Relaxed structures: NiGe

Films of NiGe with (010) faces were cut to different thicknesses. Each has the bulk's composition, and bare surfaces. The in-plane lattice was held at the bulk's, and all atoms relaxed.

NiGe (Pnma), relaxed in vdW-DF-cx (SIESTA):
{"group": "Pnma", "cell": {"a": 5.396, "b": 3.468, "c": 5.779}, "sites": [["Ge", "4c", 0.1869, 0.25, 0.4116], ["Ni", "4c", 0.0066, 0.25, 0.8128]]}

The (010) surface of NiGe (Pnma), 3.5 Å film, relaxed in r2SCAN (VASP):
8
Lattice="5.8133 0 0 0 5.2855 0 0 0 14.7295" pbc="T T F"
Ge 2.908 1.321 6.079
Ge 5.812 3.964 6.079
Ni 1.453 0 7.364
Ni 4.36 0 7.366
Ni 1.453 2.643 7.364
Ni 4.36 2.643 7.366
Ge 0.001 1.321 8.651
Ge 2.905 3.964 8.651

The (010) surface of NiGe (Pnma), 3.5 Å film, relaxed in vdW-DF-cx (SIESTA):
8
Lattice="5.7793 0 0 0 5.3964 0 0 0 14.7295" pbc="T T F"
Ge 2.889 1.349 6.002
Ge 0.001 4.047 6.002
Ni 1.445 0 7.366
Ni 4.334 0 7.364
Ni 1.445 2.698 7.366
Ni 4.334 2.698 7.364
Ge 5.778 1.349 8.728
Ge 2.89 4.047 8.728

The (010) surface of NiGe (Pnma), 5.2 Å film, relaxed in r2SCAN (VASP):
12
Lattice="5.8133 0 0 0 5.2855 0 0 0 16.4589" pbc="T T F"
Ge 2.51 0.981 6.567
Ge 0.397 3.623 6.567
Ni 4.679 0.062 6.683
Ni 4.041 2.705 6.683
Ge 5.373 1.638 8.229
Ni 1.777 2.599 8.229
Ge 3.347 4.281 8.229
Ni 1.13 5.242 8.229
Ni 4.679 0.062 9.776
Ni 4.041 2.705 9.776
Ge 2.51 0.981 9.892
Ge 0.397 3.623 9.892

The (010) surface of NiGe (Pnma), 5.2 Å film, relaxed in vdW-DF-cx (SIESTA):
12
Lattice="5.7793 0 0 0 5.3964 0 0 0 16.4589" pbc="T T F"
Ge 2.471 0.979 6.531
Ge 0.419 3.677 6.531
Ni 4.694 0.075 6.666
Ni 3.975 2.773 6.666
Ge 5.322 1.698 8.229
Ni 1.786 2.65 8.229
Ge 3.347 4.396 8.229
Ni 1.104 5.348 8.229
Ni 4.694 0.075 9.792
Ni 3.975 2.773 9.792
Ge 2.471 0.979 9.928
Ge 0.419 3.677 9.928

The (010) surface of NiGe (Pnma), 6.9 Å film, relaxed in r2SCAN (VASP):
16
Lattice="5.8133 0 0 0 5.2855 0 0 0 18.1884" pbc="T T F"
Ge 2.515 0.939 6.502
Ge 0.391 3.582 6.502
Ni 4.679 0.045 6.705
Ni 4.041 2.688 6.705
Ni 1.772 2.592 8.148
Ni 1.135 5.235 8.148
Ge 5.332 1.616 8.288
Ge 3.388 4.259 8.288
Ge 2.426 1.026 9.9
Ge 0.481 3.669 9.9
Ni 4.679 0.051 10.041
Ni 4.041 2.694 10.041
Ni 1.772 2.598 11.484
Ni 1.134 5.241 11.484
Ge 5.422 1.703 11.686
Ge 3.298 4.346 11.686

The (010) surface of NiGe (Pnma), 6.9 Å film, relaxed in vdW-DF-cx (SIESTA):
16
Lattice="5.7793 0 0 0 5.3964 0 0 0 18.1884" pbc="T T F"
Ge 2.471 0.928 6.475
Ge 0.419 3.626 6.475
Ni 4.693 0.049 6.691
Ni 3.976 2.747 6.691
Ni 1.792 2.638 8.167
Ni 1.097 5.336 8.167
Ge 5.289 1.671 8.285
Ge 3.38 4.369 8.285
Ge 2.399 1.028 9.903
Ge 0.491 3.726 9.903
Ni 4.682 0.06 10.021
Ni 3.987 2.758 10.021
Ni 1.803 2.649 11.497
Ni 1.087 5.347 11.497
Ge 5.361 1.77 11.713
Ge 3.308 4.468 11.713
